Relaxed structures: PdCo5

The amount of Fe in PdCo5 was varied, by putting it in place of one Co atom (site 3 of 3) in cells of 24 and 6 atoms. In each cell the atoms and the lattice relaxed.

Fe substituting for Co (site 3 of 3) in PdCo5 (P-6m2), 5% Fe, spin-polarized, relaxed in PBE (VASP):
{"group": "P3m1", "cell": {"a": 5.145, "c": 12.336}, "sites": [["Co", "1a", 0, 0, 0.0002], ["Co", "1a", 0, 0, 0.6806], ["Co", "1c", "2/3", "1/3", 0.1618], ["Co", "1c", "2/3", "1/3", 0.838], ["Co", "3d", 0.1665, 0.333, 0.8385], ["Co", "3d", 0.1674, 0.3349, 0.1597], ["Co", "3d", 0.5, 0.0001, 0.9996], ["Co", "3d", 0.5003, 0.0007, 0.6811], ["Co", "3d", 0.5004, 0.0008, 0.3199], ["Fe", "1a", 0, 0, 0.3209], ["Pd", "1c", "2/3", "1/3", 0.4999], ["Pd", "3d", 0.167, 0.3339, 0.5008]]}

Fe substituting for Co (site 3 of 3) in PdCo5 (P-6m2), 20% Fe, spin-polarized, relaxed in PBE (VASP):
6
Lattice="2.5758 0 0 -1.2879 2.2307 0 0 0 12.4409" pbc="T T T"
Co 1.288 0.744 1.935
Fe 0 1.487 4.013
Pd 1.288 0.744 6.254
Co 0 1.487 8.49
Co 1.288 0.744 10.422
Co 0 1.487 12.43
